Sn3Ge7C2 (Cm)

The starting structure is that of Ge (P6_3/mmc), with 1/4 of the Ge replaced by Sn and 1/6 of the Ge replaced by C in one ordered arrangement.

How was it computed?
The geometry is from r2SCAN (VASP, 520 eV cutoff) under symmetry constraints. Values from PBE (GPAW) and the machine-learned potential PET-OMAD-S follow a separate relaxation.

Computing times, on virtual CPUs of a shared server
Method | k-points | One run
r2SCAN (VASP) | 8×8×3 | not given
r2SCAN (GPAW) | 8×8×3 | 8.8 min on 8 CPUs
PBE (GPAW) | 8×8×3 | 3 min on 8 CPUs
rSCAN (GPAW) | 8×8×3 | 7.3 min on 8 CPUs
PET-OMAD-S | n/a | under 1 s on 1 CPU
One run is the wall time to compute the 12-atom cell from scratch, at fixed geometry with those k-points, plus any analysis of its bands, orbitals and charges, which differs between methods.

The density of states is a broadened average over interpolated bands, and can be 20% or more from the value at the Fermi level itself. The formation energy's elemental references include diamond-cubic C.

Where are the atoms?
The crystal is monoclinic (Cm). Its primitive cell in fractional coordinates:
a, b, c = 3.883, 7.465, 9.545 Å; α, β, γ = 105.39°, 90°, 105.07°
C 0.3575 0.715 0.2869
C 0.0943 0.1887 0.2484
Ge 0.5814 0.1627 0.1396
Ge 0.3071 0.6142 0.0723
Ge 0.43 0.8599 0.95
Ge 0.2382 0.4765 0.3824
Ge 0.6369 0.2738 0.6799
Ge 0.0369 0.0738 0.6204
Ge 0.7571 0.5142 0.5445
Sn 0.6939 0.3879 0.9675
Sn 0.9547 0.9095 0.3413
Sn 0.912 0.8239 0.7668

What does the calculation predict?
Property | r2SCAN | PBE | PET-OMAD-S
Formation energy (eV/atom) | 0.466 | 0.460 | 0.426
Volume per atom (Å³) | 21.40 | 22.13 | 21.15
Bulk modulus (GPa) | n/a | n/a | 73
Density of states within 0.4 eV of E_F (states/eV per atom) | 0.12 | 0.18 | n/a

It has no band gap in r2SCAN. With 10×10×4 k-points in place of 8×8×3, r2SCAN gives a density of states within 0.4 eV of E_F of 0.14 states/eV per atom.

What is known of its stability?
At 0 K, PET-OMAD-S finds no imaginary vibration in a supercell of 24 atoms. In r2SCAN it is unstable against its elements.